Relaxed structures from a DFT study of P on Ti's site in PbTiO3 (P4mm)

They can include metastable forms and reference structures, such as a clean host or a free molecule. Learned potentials proposed many of the starting structures, and made any amorphous part.

A periodic cell (O36PPb12Ti11, net moment 1 μB), relaxed in DD-RSH-CAM:
60
Lattice="7.6846 -3.8423 4.4826 3.8423 7.6846 -4.4826 -3.8423 7.6846 4.4826" pbc="T T T"
Pb 3.963 7.583 -4.309
O 3.818 5.662 -2.774
Ti 5.756 5.695 -2.245
O 1.942 1.838 -0.692
O 1.883 9.636 -0.659
O 1.897 5.715 -0.623
O 5.726 5.706 -0.51
Pb 7.731 3.817 0.14
Pb -0.012 7.693 0.115
Pb 3.841 7.651 0.125
Pb 7.645 7.683 0.093
Pb -0.019 11.502 0.128
Pb 3.914 3.724 0.187
Pb 3.809 11.601 0.197
O 7.747 1.923 1.634
O 0.02 5.736 1.646
O 5.732 7.681 1.62
O 1.891 -0.262 1.655
O 4.095 1.919 1.65
O 5.856 3.855 1.693
O 9.667 3.864 1.713
O 3.798 5.694 1.695
O 7.691 5.801 1.665
O 1.937 7.68 1.693
O 0.011 9.579 1.659
O 3.847 9.602 1.66
O 1.912 11.498 1.663
O 5.875 -0.039 1.759
O 0.068 2.006 1.803
O 1.838 3.759 1.838
Ti 5.74 5.746 2.092
Ti 9.529 5.763 2.125
Ti 1.936 9.609 2.127
Ti 5.759 9.605 2.133
Ti 5.838 1.907 2.156
Ti 9.631 1.89 2.151
P 1.535 2.285 2.238
Ti 1.896 5.84 2.165
O 1.748 2.034 3.715
O -1.983 5.715 3.75
O 5.769 5.756 3.803
O 5.799 9.591 3.837
O 1.978 9.657 3.83
O 5.86 -1.924 3.888
O 5.882 1.869 3.907
O 1.912 5.788 3.86
Pb 7.56 0.108 4.447
Pb 3.834 3.85 4.595
Pb 3.841 7.65 4.626
Pb -0.112 7.766 4.795
O 5.774 -0.021 6.064
O 3.817 1.882 6.075
O 5.763 3.808 6.085
O 3.855 5.694 6.114
O 1.945 3.815 6.154
O 5.732 7.65 6.155
O 0.032 5.69 6.291
Ti 5.757 1.897 6.533
Ti 5.773 5.733 6.582
Ti 1.952 5.742 6.66

A periodic cell (O36PPb12Ti11, charge -1), relaxed in DD-RSH-CAM:
60
Lattice="7.6846 -3.8423 4.4826 3.8423 7.6846 -4.4826 -3.8423 7.6846 4.4826" pbc="T T T"
Pb 3.983 7.602 -4.276
O 3.808 5.619 -2.75
Ti 5.772 5.616 -2.198
O 1.922 1.787 -0.762
O 1.902 5.694 -0.612
O 1.89 9.643 -0.636
O 5.714 5.637 -0.452
Pb 0.005 7.681 0.102
Pb 3.854 7.672 0.117
Pb 7.668 7.677 0.094
Pb -0.013 11.513 0.11
Pb 3.845 11.579 0.142
Pb 7.747 3.824 0.151
Pb 3.891 3.718 0.261
O 7.772 1.917 1.62
O 7.707 5.817 1.64
O 5.739 7.687 1.595
O 0.007 9.567 1.629
O 3.845 9.603 1.641
O 1.864 -0.378 1.685
O 4.202 1.928 1.684
O 5.901 3.858 1.729
O 9.661 3.855 1.746
O 3.813 5.691 1.72
O 0 5.787 1.661
O 1.947 7.675 1.661
O 1.897 11.474 1.655
O 5.909 -0.045 1.786
O -0.014 2.08 1.82
O 1.77 3.854 1.869
Ti 5.76 5.749 2.082
Ti 9.57 5.765 2.144
Ti 1.929 9.592 2.109
Ti 5.756 9.615 2.1
Ti 5.907 1.9 2.204
Ti 9.647 1.873 2.162
P 1.58 2.247 2.186
Ti 1.887 5.816 2.184
O 1.624 2.147 3.737
O -2.045 5.772 3.707
O 5.793 5.792 3.794
O 1.976 9.646 3.807
O 5.818 9.598 3.802
O 5.879 -1.938 3.889
O 1.893 5.817 3.884
O 5.913 1.866 3.956
Pb 7.599 0.064 4.519
Pb 3.801 3.841 4.549
Pb 3.825 7.645 4.609
Pb -0.165 7.811 4.879
O 3.797 1.902 6.015
O 5.743 3.819 6.013
O 5.735 0.006 6.064
O 1.941 3.822 6.128
O 3.845 5.685 6.063
O 5.72 7.643 6.127
O 0.04 5.678 6.359
Ti 5.744 1.922 6.492
Ti 5.763 5.722 6.52
Ti 1.949 5.744 6.66

A periodic cell (O36PPb12Ti11, net moment 1 μB), relaxed in DD-RSH-CAM:
60
Lattice="7.6846 -3.8423 4.4826 3.8423 7.6846 -4.4826 -3.8423 7.6846 4.4826" pbc="T T T"
O 3.909 5.673 -2.846
Ti 5.765 5.619 -2.253
Ti 1.963 9.553 -2.282
O 1.853 1.952 -0.804
O 1.99 5.76 -0.704
O 5.756 5.585 -0.55
O 2.022 9.596 -0.516
Pb 7.696 3.878 0.145
Pb 0.014 7.715 0.107
Pb 0.042 11.47 0.076
Pb 3.823 11.455 0.114
Pb 0.148 3.861 0.213
Pb 7.762 7.627 0.205
Pb 3.802 7.664 0.171
Pb 3.642 3.808 0.26
O 9.705 3.765 1.576
O 1.92 7.731 1.648
O -0.002 9.594 1.621
O 5.632 0.069 1.689
O 0.475 1.87 1.727
O 3.171 1.88 1.702
O 7.712 1.913 1.734
O 5.615 3.729 1.737
O 1.854 4.177 1.672
O 7.639 5.653 1.689
O -0.031 5.938 1.694
O 5.813 7.664 1.722
O 3.875 9.578 1.725
O 1.954 11.478 1.684
O 3.843 5.844 1.784
O 1.847 -0.098 1.968
Ti 9.699 1.902 2.074
Ti 5.738 5.743 2.142
Ti 1.901 9.591 2.139
Ti 5.777 9.576 2.132
Ti 5.941 1.9 2.177
Ti 1.892 5.874 2.224
P 1.84 1.419 2.303
O 5.817 -2.011 3.797
O 1.856 1.686 3.791
O -1.931 5.799 3.797
O 5.874 9.641 3.845
O 5.79 1.9 3.879
O 5.752 5.762 3.86
O 1.823 9.536 3.854
O 1.814 5.915 3.978
Pb 7.649 11.422 4.485
Pb 3.834 3.794 4.562
Pb 0.026 7.62 4.564
Pb 3.849 7.646 4.553
O 3.773 5.823 6.047
O 5.762 7.694 6.031
O 5.836 0.029 6.148
O 3.833 1.907 6.088
O 1.93 3.82 6.119
O 5.67 3.864 6.051
O -0.039 5.734 6.182
Ti 5.733 5.771 6.486
Ti 5.782 1.923 6.561
Ti 1.901 5.739 6.565
